SnZrI5Cl (P1)

This crystal was built from SnZrBr6 (R-3) by replacing Br by Cl, then replacing 83.3% of the Cl by I in an ordered pattern.

PBEsol: plane-wave DFT (our DFT code), gave the structure
HSE06: hybrid DFT (our DFT code), relaxed for itself
PET-OMAD-S: machine-learned potential, relaxed for itself

Computing times, on virtual CPUs of a shared AMD EPYC server
Method | k-points | One run
PBEsol (our DFT code) | 5×5×5 | 2.7 min on 1 CPU
r2SCAN (our DFT code) | 5×5×5 | 2.1 min on 1 CPU
rMGGAC (VASP) | 5×5×5 | not given
HSE06 (our DFT code) | 3×3×3 | 71 s on 2 CPUs
CAM-B3LYP (our DFT code) | 3×3×3 | 2.5 min on 2 CPUs
PET-OMAD-S | n/a | under 1 s on 1 CPU
One run is the wall time to compute the 8-atom cell from scratch, at fixed geometry with those k-points, plus any analysis of its bands, orbitals and charges, which differs between methods. Semilocal runs correct the energies, forces and stresses of HSE06 (our DFT code) and CAM-B3LYP (our DFT code) for a coarse k-mesh, and a single run's time leaves them out.

Spin-orbit coupling is left out of the properties listed below, though the crystal holds I. The formation energy's elemental references include the I2 molecule. The HSE06 k-mesh is coarse, which can put its gap about 0.05 eV off. A review of the runs doubts the band gap and volume per atom from CAM-B3LYP (our DFT code), as this method may have relaxed the cell to another structure than the given one.

data_SnZrI5Cl
_symmetry_space_group_name_H-M 'P1'
_symmetry_Int_Tables_number 1
_cell_length_a 7.215
_cell_length_b 7.271
_cell_length_c 7.738
_cell_angle_alpha 91.3
_cell_angle_beta 116.58
_cell_angle_gamma 119.57
loop_
_atom_site_label
_atom_site_fract_x
_atom_site_fract_y
_atom_site_fract_z
I1 0.1858 0.2373 0.7696
I2 0.8278 0.7691 0.2436
I3 0.5303 0.9439 0.7537
I4 0.4624 0.0474 0.234
Cl1 0.8319 0.633 0.7665
I5 0.1813 0.409 0.2492
Zr1 0.9827 0.9721 0.9852
Sn1 0.9977 0.4881 0.4984

At 0 K, PBEsol finds no imaginary vibration at the zone centre. Its PBEsol energy of mixing from SnZrCl6 and SnZrI6 in the R-3 structure is +5 meV/atom.

Method | Band gap (eV) | Formation energy (eV/atom) | Volume per atom (Å³) | Mean static permittivity
PBEsol | 1.08 | −1.053 | 37.48 | 34.6
HSE06 | 2.00 | −1.037 | 41.08 | n/a
PET-OMAD-S | n/a | −1.001 | 37.35 | n/a

In PBEsol the gap is indirect; the valence edge is mainly I p; the conduction edge is mainly Zr d. CAM-B3LYP typically makes a semiconductor's gap 2.5 eV too wide. The hybrid CAM-B3LYP in our DFT code disagrees on the band gap, giving 4.95 eV.